Crystal record: NdY3Co16B4 (P6/mmm)

The starting structure is Materials Project mp-1220135.

VASP relaxed the atoms and the lattice in PBE, with PBE PAW potentials (B, Co, Y_sv, Nd_3), a 520 eV cutoff, Gaussian smearing of 0.1 eV and 6×6×2 k-points along the computed cell's own vectors. The spins are collinear and spin–orbit coupling is left out, so no moment has an orbital part. An atom's moment is the part within a sphere round it, so the atoms' moments needn't add up to the cell's. In a test, such moments on V to Ni lay typically 0.2 to 0.4 μB from measured ordered moments.

Computing times, on virtual CPUs of a shared server
Method | k-points | Work | Runs | Total CPU time
PBE (VASP) | 6×6×2 | 1 cell of 24 atoms, relaxed | 2 | 2.2 h
A total includes any relaxation, mostly from another method's geometry, and further runs for band edges, spin states, other properties or references, whose cells and meshes can differ.

The 4f electrons of Nd are frozen in the core, as in Nd³⁺, so no computed moment includes theirs. By Hund's rules the free ion has 3.27 μB, from spin and orbit together, and a crystal's field can lower that. The PBE formation energy is against the pure elements, each relaxed by the same method, and has no fitted corrections. In a test on known compounds, such values lay typically 0.05 eV per atom from measured enthalpies, and over 0.18 in one case of ten. It doesn't show whether the crystal is stable against other compounds.

The crystal is hexagonal (P6/mmm). Its 24-atom cell in JSON:
{"lattice_angstrom": [[5.0317, 0.0, 0.0], [-2.5159, 4.3576, 0.0], [0.0, 0.0, 13.6449]], "species": ["B", "B", "B", "B", "Co", "Co", "Co", "Co", "Co", "Co", "Co", "Co", "Co", "Co", "Co", "Co", "Co", "Co", "Co", "Co", "Y", "Y", "Y", "Nd"], "fractional": [[0.3333, 0.6667, 0.7491], [0.3333, 0.6667, 0.2509], [0.6667, 0.3333, 0.7491], [0.6667, 0.3333, 0.2509], [0.5, 0.0, 0.8541], [0.5, 0.0, 0.3565], [0.0, 0.5, 0.8541], [0.0, 0.5, 0.3565], [0.5, 0.5, 0.8541], [0.5, 0.5, 0.3565], [0.5, 0.0, 0.6435], [0.5, 0.0, 0.1459], [0.0, 0.5, 0.6435], [0.0, 0.5, 0.1459], [0.5, 0.5, 0.6435], [0.5, 0.5, 0.1459], [0.3333, 0.6667, 0.0], [0.3333, 0.6667, 0.5], [0.6667, 0.3333, 0.0], [0.6667, 0.3333, 0.5], [0.0, 0.0, 0.5], [0.0, 0.0, 0.749], [0.0, 0.0, 0.251], [0.0, 0.0, 0.0]]}

Spin moments in μB, without the 4f electrons of Nd, in the same order of atoms:
PBE: −0.04 −0.04 −0.04 −0.04 0.78 0.85 0.78 0.85 0.78 0.85 0.85 0.78 0.85 0.78 0.85 0.78 1.65 1.67 1.65 1.67 −0.20 −0.20 −0.20 −0.14

Property | Method and value
Net spin moment of the 24-atom cell, without the 4f electrons of Nd | PBE gives 14.94 μB
Formation energy | PBE gives −0.285 eV/atom
Volume | PBE gives 12.47 Å³ per atom

In PBE the state given has parallel spins, and no gap or one of under 0.1 eV. Its spins started with sizes of 2.5 μB on Co. The crystal was relaxed from a start with parallel spins. No other order was tried, so the true one is left open. The relaxation kept the symmetry of the atoms and their starting spins. Any distortions of under 0.02 Å were then averaged out.